DyEuNi2Pb (P42/mnm)

The starting structure is that of Dy2Au2Sn (P42/mnm), with the Dy on one of its sites replaced by Eu, Au replaced by Ni, and Sn replaced by Pb.

VASP relaxed the atoms and the lattice in PBE+U, with PBE PAW potentials (Ni_pv, Eu, Dy_3, Pb_d), a 520 eV cutoff, Gaussian smearing of 0.1 eV, U = 6 eV on Eu f and 4×4×4 k-points along the computed cell's own vectors. The spins are collinear and spin–orbit coupling is left out, so no moment has an orbital part. An atom's moment is the part within a sphere round it, so the atoms' moments needn't add up to the cell's.

Computing times, on virtual CPUs of a shared Intel Xeon server
Method | k-points | Work | Runs | Total CPU time
PBE+U (VASP) | 4×4×4 | 1 cell of 20 atoms, relaxed | 4 | 71 h
A total includes any relaxation, mostly from another method's geometry, and further runs for band edges, spin states, other properties or references, whose cells and meshes can differ.

The 4f electrons of Dy are frozen in the core, as in Dy³⁺, so no computed moment includes theirs. By Hund's rules the free ion has 10 μB, from spin and orbit together, and a crystal's field can lower that. The PBE+U formation energy is against the pure elements, each relaxed by the same method, and has no fitted corrections. In a test on known compounds, such values lay typically 0.05 eV per atom from measured enthalpies, and over 0.18 in one case of ten. It doesn't show whether the crystal is stable against other compounds.

The crystal is tetragonal (P42/mnm). Its 20-atom cell in JSON:
{"lattice_angstrom": [[7.5071, 0.0, 0.0], [0.0, 7.5071, 0.0], [0.0, 0.0, 7.7143]], "species": ["Ni", "Ni", "Ni", "Ni", "Ni", "Ni", "Ni", "Ni", "Eu", "Eu", "Eu", "Eu", "Dy", "Dy", "Dy", "Dy", "Pb", "Pb", "Pb", "Pb"], "fractional": [[0.6137, 0.3863, 0.2318], [0.3863, 0.6137, 0.2318], [0.1137, 0.1137, 0.7318], [0.8863, 0.8863, 0.7318], [0.3863, 0.6137, 0.7682], [0.6137, 0.3863, 0.7682], [0.8863, 0.8863, 0.2682], [0.1137, 0.1137, 0.2682], [0.6732, 0.6732, 0.5], [0.3268, 0.3268, 0.5], [0.1732, 0.8268, 0.0], [0.8268, 0.1732, 0.0], [0.8231, 0.1769, 0.5], [0.1769, 0.8231, 0.5], [0.3231, 0.3231, 0.0], [0.6769, 0.6769, 0.0], [0.5, 0.0, 0.25], [0.0, 0.5, 0.75], [0.5, 0.0, 0.75], [0.0, 0.5, 0.25]]}

Spin moments in μB, without the 4f electrons of Dy, in the same order of atoms:
PBE+U: −0.07 −0.07 −0.07 −0.07 −0.07 −0.07 −0.07 −0.07 6.71 6.71 6.71 6.71 0.00 0.00 0.00 0.00 −0.01 −0.01 −0.01 −0.01

Net spin moment of the 20-atom cell, without the 4f electrons of Dy: PBE+U gives 27.91 μB
Formation energy: PBE+U gives −0.297 eV/atom
Volume: PBE+U gives 21.74 Å³ per atom

In PBE+U the state given has parallel spins, and no gap or one of under 0.1 eV. Its spins started with sizes of 1.5 μB on Ni and 7 μB on Eu. The crystal was relaxed from a start with the spin of Eu opposed to those of the 3d metals. No other order was tried, so the true one is left open. The relaxation kept the symmetry of the atoms and their starting spins. Any distortions of under 0.02 Å were then averaged out.